Computed properties of LuPt5 (P6/mmm)

LuPt5 was built from YNi5 (P6/mmm) by replacing Ni by Pt, then replacing Y by Lu.

VASP relaxed the cell in PBEsol, with PBE PAW potentials (Lu, Pt), a 500 eV cutoff, Gaussian smearing of 0.1 eV. A copy was also relaxed with the machine-learned potential PET-OMat-S.

Computing times, on virtual CPUs of a shared server
Method | k-points | One run
PBEsol (VASP) | 8×8×9 | 1.9 min on 1 CPU
rSCAN (VASP) | 8×8×9 | 5.1 min on 1 CPU
PET-OMat-S | n/a | under 1 s on 1 CPU
One run is the wall time to compute the 6-atom cell from scratch, at fixed geometry with those k-points, plus any analysis of its bands, orbitals and charges, which differs between methods.

A machine-learned potential finds that this structure, once disturbed, distorts and gains at least 36 meV per atom. The density of states is a broadened average over interpolated bands, and can be 20% or more from the value at the Fermi level itself.

Property | Method and value
Formation energy (eV/atom) | PBEsol gives −0.589, PET-OMat-S gives −0.650
Volume per atom (Å³) | PBEsol gives 17.53, PET-OMat-S gives 18.16
Bulk modulus (GPa) | PET-OMat-S gives 186
Density of states at E_F (states/eV per atom) | PBEsol gives 0.73

It has no band gap in PBEsol, and the states at the Fermi level are mainly Pt d.

At 0 K, PET-OMat-S finds it unstable, with imaginary vibration at the zone centre (down to 33i cm⁻¹).

Hexagonal, P6/mmm (No. 191), with a = 5.240 Å, c = 4.422 Å
Pt 3g (0, 1/2, 1/2), 2c (1/3, 2/3, 0)
Lu 1a (0, 0, 0)